IrNi3Au6Al2 (P3m1)

IrNi3Au6Al2 was built from IrNi3Cu6Al2 (P3m1; itself made from Cu3Al by substitution) by replacing Cu by Au.

How was it computed?
We optimised the atoms and lattice with plane-wave r2SCAN in our DFT code, keeping the symmetry. We then ran the hybrid HSE06 (our DFT code) on the result. For comparison we relaxed it with PBEsol (our DFT code).

Computing times, on virtual CPUs of a shared AMD EPYC server
Method | k-points | One run
r2SCAN (our DFT code) | 9×9×3 | 1.8 min on 1 CPU
r2SCAN (VASP) | 9×9×3 | not given
PBEsol (our DFT code) | 9×9×3 | 68 s on 1 CPU
r2SCAN+rVV10 (our DFT code) | 9×9×3 | 61 s on 1 CPU
HSE06 (our DFT code) | 9×9×3 | 61 s on 12 CPUs
One run is the wall time to compute the 12-atom cell from scratch, at fixed geometry with those k-points, plus any analysis of its bands, orbitals and charges, which differs between methods.

An atom moved by 1.3 Å as the cell relaxed, so its bonds may not be those that it was built with. The cell's proportions changed by 23% as it relaxed. A machine-learned potential finds that this structure, once disturbed, distorts and gains at least 80 meV per atom. The properties listed below are for a state with no moment on Ni. HSE06 tends to make a metal's bands too wide and its moments too large, so a GGA is often nearer to measurement. The density of states is a broadened average over interpolated bands, and can be 20% or more from the value at the Fermi level itself.

Where are the atoms?
Trigonal, P3m1 (No. 156), with a = 4.142 Å, c = 12.816 Å
Al 1a (0, 0, 0.0442), 1b (1/3, 2/3, 0.4495)
Ni 1a (0, 0, 0.4918), 1b (1/3, 2/3, 0.6294), 1b (1/3, 2/3, 0.0404)
Au 1b (1/3, 2/3, 0.8295), 1c (2/3, 1/3, 0.9359), 1a (0, 0, 0.7096), 1c (2/3, 1/3, 0.3727), 1c (2/3, 1/3, 0.1508), 1a (0, 0, 0.2624)
Ir 1c (2/3, 1/3, 0.5836)

What does the calculation predict?
Formation energy (eV/atom): r2SCAN gives −0.019, PBEsol gives −0.028
Volume per atom (Å³): r2SCAN gives 15.87, PBEsol gives 15.51
Density of states within 0.4 eV of E_F (states/eV per atom): r2SCAN gives 0.62, HSE06 gives 0.40, PBEsol gives 0.67

It has no band gap in r2SCAN, and the states at the Fermi level are mainly Ni d and Ir d. It has none in HSE06 either.

What is known of its stability?
At 0 K, the machine-learned potential PET-OMat-S finds it unstable against strain.